Relaxed structures: Sr3Ru2O7

A uniaxial stress strained Sr3Ru2O7 along [100]. Positive strain is tensile. The atoms and the rest of the lattice relaxed, so that the only stress is the imposed one.

Sr3Ru2O7 (I4/mmm), -2% uniaxial strain along [100], spin-polarized, relaxed in PBE (Quantum ESPRESSO):
{"group": "Immm", "cell": {"a": 3.891, "b": 3.973, "c": 20.595}, "sites": [["O", "2a", 0, 0, 0], ["O", "4i", 0, 0, 0.196], ["O", "4j", 0, 0.5, 0.0965], ["O", "4j", 0, 0.5, 0.4028], ["Ru", "4i", 0, 0, 0.0979], ["Sr", "2c", 0, 0, 0.5], ["Sr", "4i", 0, 0, 0.3154]]}

Sr3Ru2O7 (I4/mmm), -1% uniaxial strain along [100], spin-polarized, relaxed in PBE (Quantum ESPRESSO):
{"group": "Immm", "cell": {"a": 3.931, "b": 3.973, "c": 20.503}, "sites": [["O", "2b", 0, 0.5, 0.5], ["O", "4i", 0, 0, 0.0969], ["O", "4i", 0, 0, 0.4035], ["O", "4j", 0, 0.5, 0.304], ["Ru", "4j", 0, 0.5, 0.4022], ["Sr", "2d", 0, 0.5, 0], ["Sr", "4j", 0, 0.5, 0.1843]]}

Sr3Ru2O7 (I4/mmm), +1% uniaxial strain along [100], spin-polarized, relaxed in PBE (Quantum ESPRESSO):
{"group": "Immm", "cell": {"a": 3.965, "b": 4.01, "c": 20.384}, "sites": [["O", "2b", 0, 0.5, 0.5], ["O", "4i", 0, 0, 0.0968], ["O", "4i", 0, 0, 0.4035], ["O", "4j", 0, 0.5, 0.3039], ["Ru", "4j", 0, 0.5, 0.4021], ["Sr", "2d", 0, 0.5, 0], ["Sr", "4j", 0, 0.5, 0.1838]]}

Sr3Ru2O7 (I4/mmm), +2% uniaxial strain along [100], spin-polarized, relaxed in PBE (Quantum ESPRESSO):
{"group": "Immm", "cell": {"a": 3.958, "b": 4.05, "c": 20.339}, "sites": [["O", "2b", 0, 0.5, 0.5], ["O", "4i", 0, 0, 0.097], ["O", "4i", 0, 0, 0.4037], ["O", "4j", 0, 0.5, 0.3038], ["Ru", "4j", 0, 0.5, 0.402], ["Sr", "2d", 0, 0.5, 0], ["Sr", "4j", 0, 0.5, 0.1836]]}

Sr3Ru2O7 (I4/mmm), +2% uniaxial strain along [100], other dimensions held, spin-polarized, relaxed in PBE (Quantum ESPRESSO):
{"group": "Immm", "cell": {"a": 3.97, "b": 4.05, "c": 20.438}, "sites": [["O", "2a", 0, 0, 0], ["O", "4i", 0, 0, 0.1958], ["O", "4j", 0, 0.5, 0.0964], ["O", "4j", 0, 0.5, 0.4031], ["Ru", "4i", 0, 0, 0.0978], ["Sr", "2c", 0, 0, 0.5], ["Sr", "4i", 0, 0, 0.3164]]}
